Relaxed structures: Ti5VO10

Biaxial strain was applied to Ti5VO10 in the (001) plane. Positive strain is tensile. Indices refer to the conventional cell of the ordered crystal (Amm2). The atoms and the rest of the lattice relaxed, so that the only stress is the imposed one.

Ti5VO10 (Amm2), +1% biaxial strain in the (001) plane, spin-polarized, relaxed in PBEsol:
{"group": "Amm2", "cell": {"a": 9.932, "b": 3.82, "c": 9.582}, "sites": [["O", "2a", 0, 0, 0.7306], ["O", "2b", 0.5, 0, 0.2616], ["O", "4c", 0.1309, 0, 0.4513], ["O", "4c", 0.1816, 0, 0.1826], ["O", "4c", 0.3194, 0, 0.8186], ["O", "4c", 0.3706, 0, 0.5492], ["Ti", "2b", 0.5, 0, 0.6987], ["Ti", "4c", 0.1881, 0, 0.637], ["Ti", "4c", 0.3079, 0, 0.3646], ["V", "2a", 0, 0, 0.3027]]}

Ti5VO10 (Amm2), +2% biaxial strain in the (001) plane, spin-polarized, relaxed in PBEsol:
{"group": "Amm2", "cell": {"a": 10.031, "b": 3.858, "c": 9.42}, "sites": [["O", "2a", 0, 0, 0.7339], ["O", "2b", 0.5, 0, 0.2651], ["O", "4c", 0.1338, 0, 0.4526], ["O", "4c", 0.1784, 0, 0.1814], ["O", "4c", 0.3217, 0, 0.8176], ["O", "4c", 0.3681, 0, 0.5487], ["Ti", "2b", 0.5, 0, 0.697], ["Ti", "4c", 0.1871, 0, 0.6417], ["Ti", "4c", 0.3078, 0, 0.358], ["V", "2a", 0, 0, 0.304]]}

Ti5VO10 (Amm2), +3% biaxial strain in the (001) plane, spin-polarized, relaxed in PBEsol:
{"group": "Amm2", "cell": {"a": 10.129, "b": 3.896, "c": 9.273}, "sites": [["O", "2a", 0, 0, 0.7351], ["O", "2b", 0.5, 0, 0.2586], ["O", "4c", 0.1369, 0, 0.4523], ["O", "4c", 0.1763, 0, 0.1784], ["O", "4c", 0.3248, 0, 0.8201], ["O", "4c", 0.3676, 0, 0.5491], ["Ti", "2b", 0.5, 0, 0.6953], ["Ti", "4c", 0.188, 0, 0.6481], ["Ti", "4c", 0.3061, 0, 0.355], ["V", "2a", 0, 0, 0.3049]]}

Ti5VO10 (Amm2), +3% biaxial strain in the (001) plane, other dimensions held, spin-polarized, relaxed in PBEsol:
{"group": "Amm2", "cell": {"a": 10.129, "b": 3.896, "c": 9.707}, "sites": [["O", "2a", 0, 0, 0.7319], ["O", "2b", 0.5, 0, 0.27], ["O", "4c", 0.1347, 0, 0.4534], ["O", "4c", 0.1796, 0, 0.1871], ["O", "4c", 0.3214, 0, 0.8118], ["O", "4c", 0.3671, 0, 0.548], ["Ti", "2b", 0.5, 0, 0.6943], ["Ti", "4c", 0.1868, 0, 0.6383], ["Ti", "4c", 0.3088, 0, 0.36], ["V", "2a", 0, 0, 0.3066]]}
